Relaxed structures: TiPt3

The amount of Na in TiPt3 was varied, by putting it in place of one Pt atom (site 1 of 2) in cells of 48 and 16 atoms. In each cell the atoms and the lattice relaxed.

TiPt3 (P63/mmc), relaxed in optB86b-vdW (VASP):
{"group": "P6_3/mmc", "cell": {"a": 5.557, "c": 9.052}, "sites": [["Pt", "6g", 0, 0.5, 0], ["Pt", "6h", 0.1666, 0.3333, 0.75], ["Ti", "2a", 0, 0, 0], ["Ti", "2c", "1/3", "2/3", 0.25]]}

TiPt3 (P63/mmc), relaxed in r2SCAN+D3(BJ)-ATM (our DFT code):
{"group": "P6_3/mmc", "cell": {"a": 5.541, "c": 9.018}, "sites": [["Pt", "6g", 0, 0.5, 0], ["Pt", "6h", 0.1668, 0.3335, 0.75], ["Ti", "2a", 0, 0, 0], ["Ti", "2c", "1/3", "2/3", 0.25]]}

Na substituting for Pt (site 1 of 2) in TiPt3 (P63/mmc), 2.78% Na, relaxed in r2SCAN (our DFT code):
{"group": "C2/m", "cell": {"a": 9.611, "b": 16.669, "c": 9.058, "beta": 90.24}, "sites": [["Na", "2a", 0, 0, 0], ["Pt", "2c", 0, 0, 0.5], ["Pt", "4e", 0.25, 0.25, 0], ["Pt", "4f", 0.25, 0.25, 0.5], ["Pt", "4g", 0, 0.3311, 0], ["Pt", "4h", 0, 0.3334, 0.5], ["Pt", "4i", 0.1716, 0.5, 0.752], ["Pt", "8j", 0.0796, 0.0837, 0.2491], ["Pt", "8j", 0.081, 0.4166, 0.249], ["Pt", "8j", 0.0836, 0.25, 0.2504], ["Pt", "8j", 0.1673, 0.1659, 0.7505], ["Pt", "8j", 0.2486, 0.417, 0.5005], ["Pt", "8j", 0.249, 0.4165, 0.0011], ["Ti", "2b", 0, 0.5, 0], ["Ti", "2d", 0, 0.5, 0.5], ["Ti", "4g", 0, 0.1712, 0], ["Ti", "4h", 0, 0.1668, 0.5], ["Ti", "4i", 0.1719, 0, 0.742], ["Ti", "8j", 0.1684, 0.3336, 0.7502]]}

Na substituting for Pt (site 1 of 2) in TiPt3 (P63/mmc), 2.78% Na, relaxed in PBEsol (our DFT code):
{"group": "C2/m", "cell": {"a": 9.559, "b": 16.578, "c": 9.008, "beta": 90.19}, "sites": [["Na", "2a", 0, 0, 0], ["Pt", "2c", 0, 0, 0.5], ["Pt", "4e", 0.25, 0.25, 0], ["Pt", "4f", 0.25, 0.25, 0.5], ["Pt", "4g", 0, 0.3313, 0], ["Pt", "4h", 0, 0.3334, 0.5], ["Pt", "4i", 0.1712, 0.5, 0.7516], ["Pt", "8j", 0.0801, 0.0837, 0.2499], ["Pt", "8j", 0.0813, 0.4165, 0.2491], ["Pt", "8j", 0.0836, 0.2501, 0.2502], ["Pt", "8j", 0.1673, 0.1659, 0.7507], ["Pt", "8j", 0.2487, 0.4169, 0.5003], ["Pt", "8j", 0.2487, 0.4164, 0.0007], ["Ti", "2b", 0, 0.5, 0], ["Ti", "2d", 0, 0.5, 0.5], ["Ti", "4g", 0, 0.171, 0], ["Ti", "4h", 0, 0.1668, 0.5], ["Ti", "4i", 0.1712, 0, 0.7427], ["Ti", "8j", 0.1683, 0.3336, 0.7501]]}

Na substituting for Pt (site 1 of 2) in TiPt3 (P63/mmc), 2.78% Na, relaxed in r2SCAN+D3(BJ)-ATM (our DFT code):
{"group": "C2/m", "cell": {"a": 9.592, "b": 16.64, "c": 9.036, "beta": 90.26}, "sites": [["Na", "2a", 0, 0, 0], ["Pt", "2c", 0, 0, 0.5], ["Pt", "4e", 0.25, 0.25, 0], ["Pt", "4f", 0.25, 0.25, 0.5], ["Pt", "4g", 0, 0.3312, 0], ["Pt", "4h", 0, 0.3334, 0.5], ["Pt", "4i", 0.1716, 0.5, 0.752], ["Pt", "8j", 0.0795, 0.0837, 0.2489], ["Pt", "8j", 0.081, 0.4166, 0.249], ["Pt", "8j", 0.0836, 0.25, 0.2504], ["Pt", "8j", 0.1673, 0.1659, 0.7504], ["Pt", "8j", 0.2487, 0.417, 0.5006], ["Pt", "8j", 0.2492, 0.4166, 0.0012], ["Ti", "2b", 0, 0.5, 0], ["Ti", "2d", 0, 0.5, 0.5], ["Ti", "4g", 0, 0.171, 0], ["Ti", "4h", 0, 0.1668, 0.5], ["Ti", "4i", 0.1717, 0, 0.7422], ["Ti", "8j", 0.1684, 0.3336, 0.7502]]}

Na substituting for Pt (site 1 of 2) in TiPt3 (P63/mmc), 2.78% Na, relaxed in HSE06 (our DFT code):
{"group": "C2/m", "cell": {"a": 9.584, "b": 16.626, "c": 9.025, "beta": 90.31}, "sites": [["Na", "2a", 0, 0, 0], ["Pt", "2c", 0, 0, 0.5], ["Pt", "4e", 0.25, 0.25, 0], ["Pt", "4f", 0.25, 0.25, 0.5], ["Pt", "4g", 0, 0.3311, 0], ["Pt", "4h", 0, 0.3334, 0.5], ["Pt", "4i", 0.1717, 0.5, 0.7518], ["Pt", "8j", 0.0796, 0.0838, 0.249], ["Pt", "8j", 0.0811, 0.4166, 0.2491], ["Pt", "8j", 0.0836, 0.25, 0.2503], ["Pt", "8j", 0.1674, 0.1659, 0.7503], ["Pt", "8j", 0.2487, 0.417, 0.5005], ["Pt", "8j", 0.2487, 0.4165, 0.0013], ["Ti", "2b", 0, 0.5, 0], ["Ti", "2d", 0, 0.5, 0.5], ["Ti", "4g", 0, 0.1716, 0], ["Ti", "4h", 0, 0.1669, 0.5], ["Ti", "4i", 0.1725, 0, 0.7411], ["Ti", "8j", 0.1686, 0.3336, 0.7503]]}

Na substituting for Pt (site 1 of 2) in TiPt3 (P63/mmc), 8.33% Na, relaxed in r2SCAN (our DFT code):
16
Lattice="5.5771 0 0 -2.7886 4.7828 -0.0349 0 -0.0658 9.1034" pbc="T T T"
Ti 0 0 0
Na 2.789 0 0
Pt -1.394 2.391 -0.017
Pt 1.394 2.391 -0.017
Pt 2.789 3.109 2.225
Pt 1.391 0.71 2.26
Pt 4.186 0.71 2.26
Ti 0 3.071 2.321
Pt -1.394 2.358 4.534
Pt 1.394 2.358 4.534
Ti 0 -0.033 4.552
Pt 2.789 -0.033 4.552
Ti 2.789 1.646 6.748
Pt 0 1.608 6.843
Pt -1.397 4.007 6.809
Pt 1.397 4.007 6.809

Na substituting for Pt (site 1 of 2) in TiPt3 (P63/mmc), 8.33% Na, relaxed in PBEsol (our DFT code):
16
Lattice="5.5453 0 0 -2.7727 4.7597 -0.0258 0 -0.0486 9.0499" pbc="T T T"
Ti 0 0 0
Na 2.773 0 0
Pt -1.386 2.38 -0.013
Pt 1.386 2.38 -0.013
Pt 2.773 3.105 2.217
Pt 1.384 0.72 2.255
Pt 4.162 0.72 2.255
Ti 0 3.073 2.308
Ti 0 -0.024 4.525
Pt 2.773 -0.024 4.525
Pt -1.386 2.356 4.512
Pt 1.386 2.356 4.512
Ti 2.773 1.638 6.716
Pt 0 1.606 6.807
Pt -1.389 3.991 6.769
Pt 1.389 3.991 6.769

Na substituting for Pt (site 1 of 2) in TiPt3 (P63/mmc), 8.33% Na, relaxed in optB86b-vdW (VASP):
16
Lattice="5.5862 0 0 -2.7931 4.7883 -0.0342 0 -0.0645 9.1111" pbc="T T T"
Ti 0 0 0
Na 2.793 0 0
Pt -1.397 2.394 -0.017
Pt 1.397 2.394 -0.017
Pt 2.793 3.115 2.231
Pt 1.393 0.712 2.263
Pt 4.193 0.712 2.263
Ti 0 3.082 2.32
Pt -1.397 2.362 4.538
Pt 1.397 2.362 4.538
Ti 0 -0.032 4.556
Pt 2.793 -0.032 4.556
Pt 0 1.609 6.846
Ti 2.793 1.642 6.757
Pt -1.4 4.012 6.814
Pt 1.4 4.012 6.814

Na substituting for Pt (site 1 of 2) in TiPt3 (P63/mmc), 8.33% Na, relaxed in r2SCAN+D3(BJ)-ATM (our DFT code):
16
Lattice="5.5663 0 0 -2.7831 4.7726 -0.0358 0 -0.0675 9.0806" pbc="T T T"
Ti 0 0 0
Na 2.783 0 0
Pt -1.392 2.386 -0.018
Pt 1.392 2.386 -0.018
Pt 2.783 3.102 2.22
Pt 1.389 0.708 2.253
Pt 4.177 0.708 2.253
Ti 0 3.067 2.312
Ti 0 -0.034 4.54
Pt 2.783 -0.034 4.54
Pt -1.392 2.353 4.522
Pt 1.392 2.353 4.522
Ti 2.783 1.638 6.733
Pt 0 1.603 6.824
Pt -1.394 3.997 6.791
Pt 1.394 3.997 6.791

Na substituting for Pt (site 1 of 2) in TiPt3 (P63/mmc), 8.33% Na, relaxed in HSE06 (our DFT code):
16
Lattice="5.5618 0 0 -2.7809 4.7684 -0.0446 0 -0.0842 9.0801" pbc="T T T"
Ti 0 0 0
Na 2.781 0 0
Pt -1.39 2.384 -0.022
Pt 1.39 2.384 -0.022
Pt 2.781 3.094 2.218
Pt 1.386 0.702 2.252
Pt 4.176 0.702 2.252
Ti 0 3.047 2.312
Ti 0 -0.042 4.54
Pt 2.781 -0.042 4.54
Pt -1.39 2.342 4.518
Pt 1.39 2.342 4.518
Ti 2.781 1.637 6.723
Pt 0 1.59 6.817
Pt -1.395 3.982 6.784
Pt 1.395 3.982 6.784
